Computed properties of Rb2PdF2IBr (Pm)

Rb2PdF2IBr was built from Rb2PdF2Cl2 (Pmm2) by replacing Cl by Br, then replacing 50% of the Br by I in an ordered pattern.

Structure relaxed by r2SCAN in our DFT code. Also run on that structure: the hybrid HSE06 (VASP). Relaxed separately: PBEsol (our DFT code).

Computing times, on virtual CPUs of a shared AMD EPYC server
Method | k-points | One run
r2SCAN (our DFT code) | 6×4×4 | 86 s on 1 CPU
PBEsol (our DFT code) | 6×4×4 | 50 s on 1 CPU
r2SCAN+D3(BJ) (our DFT code) | 6×4×4 | 42 s on 1 CPU
HSE06 (VASP) | 4×2×2 | not given
RS-DDH (VASP) | 4×2×2 | not given
One run is the wall time to compute the 7-atom cell from scratch, at fixed geometry with those k-points, plus any analysis of its bands, orbitals and charges, which differs between methods. One run of RS-DDH (VASP) leaves out the run for its permittivity.

Spin-orbit coupling is left out of the properties listed below, though the crystal holds I. The formation energy's elemental references include the Br2 molecule and the I2 molecule.

data_Rb2PdF2IBr
_symmetry_space_group_name_H-M 'Pm'
_symmetry_Int_Tables_number 6
_cell_length_a 7.017
_cell_length_b 4.11
_cell_length_c 7.073
_cell_angle_alpha 90
_cell_angle_beta 99.39
_cell_angle_gamma 90
loop_
_atom_site_label
_atom_site_fract_x
_atom_site_fract_y
_atom_site_fract_z
F1 0.7403 0.5 0.8029
F2 0.7824 0.5 0.213
I1 0.2595 0.5 0.7217
Br1 0.3443 0.5 0.2313
Rb1 0.9687 0 0.0306
Rb2 0.6729 0 0.5073
Pd1 0.5488 0.5 0.9932

At 0 K, r2SCAN finds no imaginary vibration at the zone centre. Its r2SCAN energy of mixing from Rb2PdF2Br2 and Rb2PdF2I2 in the Pmm2 structure is −3 meV/atom.

Property | Method and value
Band gap (eV) | r2SCAN gives 0.96, HSE06 gives 1.90, PBEsol gives 0.70
Formation energy (eV/atom) | r2SCAN gives −1.837, PBEsol gives −1.660
Volume per atom (Å³) | r2SCAN gives 28.75, PBEsol gives 28.24
Bulk modulus (GPa) | PBEsol gives 13
Harmonic-mean electron mass (m_e) | r2SCAN gives 1.011, PBEsol gives 0.941

In r2SCAN the valence edge is mainly I p and Pd d. The hybrid RS-DDH in the program VASP disagrees on the band gap, giving 3.09 eV.